Crystal record: Al2NbVO8 (F-43m)

This crystal was derived from ScVO4 (I41/amd) by replacing Sc by Al, then making a 1 + 1 superlattice of V and Nb (001) planes.

Structure relaxed by HSE06 in the program VASP. Also run on that structure: MS2 (GPAW). Relaxed separately: r2SCAN (VASP) and the machine-learned potential PET-MAD-S 1.6.

Computing times, on virtual CPUs of a shared AMD EPYC server
Method | k-points | One run
HSE06 (VASP) | 3×3×3 | not given
r2SCAN (VASP) | 6×6×6 | not given
MS2 (GPAW) | 6×6×6 | 5.4 min on 4 CPUs
TASK (VASP) | 6×6×6 | not given
DD-r2SCANH (VASP) | 4×4×4 | not given
HSE06+BSE (VASP) | 6×6×6 | not given
PET-MAD-S 1.6 | n/a | under 1 s on 1 CPU
One run is the wall time to compute the 12-atom cell from scratch, at fixed geometry with those k-points, plus any analysis of its bands, orbitals and charges, which differs between methods. One run of DD-r2SCANH (VASP) leaves out the run for its permittivity. Semilocal runs correct the energies, forces and stresses of HSE06 (VASP) for a coarse k-mesh, and a single run's time leaves them out. The time of a method with +BSE in its name includes its semilocal bands and screening, but not the run whose gap it borrows.

The HSE06 k-mesh is coarse, which can put its gap about 0.05 eV off.

data_Al2NbVO8
_symmetry_space_group_name_H-M 'F-43m'
_symmetry_Int_Tables_number 216
_cell_length_a 8.209
_cell_length_b 8.209
_cell_length_c 8.209
_cell_angle_alpha 90
_cell_angle_beta 90
_cell_angle_gamma 90
loop_
_atom_site_label
_atom_site_fract_x
_atom_site_fract_y
_atom_site_fract_z
O1 0.128 0.128 0.628
O2 0.1288 0.1288 0.1288
Al1 0.25 0.25 0.75
Al2 0 0 0
Nb1 0 0 0.5
V1 0.25 0.25 0.25

Nb has 4 O at 1.82 Å; Al has 4 O at 1.74 to 1.83 Å; V has 4 O at 1.72 Å.

At 0 K, PET-MAD-S 1.6 finds no imaginary vibration at the zone centre.

Property | Method and value
Band gap (eV) | HSE06 gives 4.37, r2SCAN gives 3.06, MS2 gives 3.13
Formation energy (eV/atom) | HSE06 gives −2.672, r2SCAN gives −2.825
Volume per atom (Å³) | HSE06 gives 11.52, r2SCAN gives 11.60, PET-MAD-S 1.6 gives 11.61
Bulk modulus (GPa) | PET-MAD-S 1.6 gives 193
Harmonic-mean hole mass (m_e) | r2SCAN gives 1.57, MS2 gives 1.57

In HSE06 the gap is indirect; the valence edge is mainly O p. Excitons were added by the Bethe-Salpeter equation (HSE06+BSE, in VASP), on PBEsol bands moved rigidly to the gap of HSE06. In tests, such excitons' binding energies lay up to 35% above those of published calculations. The ions are held still. In a polar crystal their screening weakens the real binding, at times severalfold if it is well under 1 eV. The equation's k-mesh and limited bands can put its refractive index 5% off, or 10% near the absorption edge. HSE06's gap is often 1 to 3 eV too narrow in a wide-gap crystal, and about 1 eV in a thin film, which puts the excitons too low by as much, and an index up to 15% too high. In HSE06+BSE, the lowest direct exciton's binding energy is 1.60 eV, the lowest bright exciton's energy is 3.21 eV and the mean refractive index at 589 nm is 2.11. The binding energy counts from the smallest direct gap, and that exciton is dark or weak.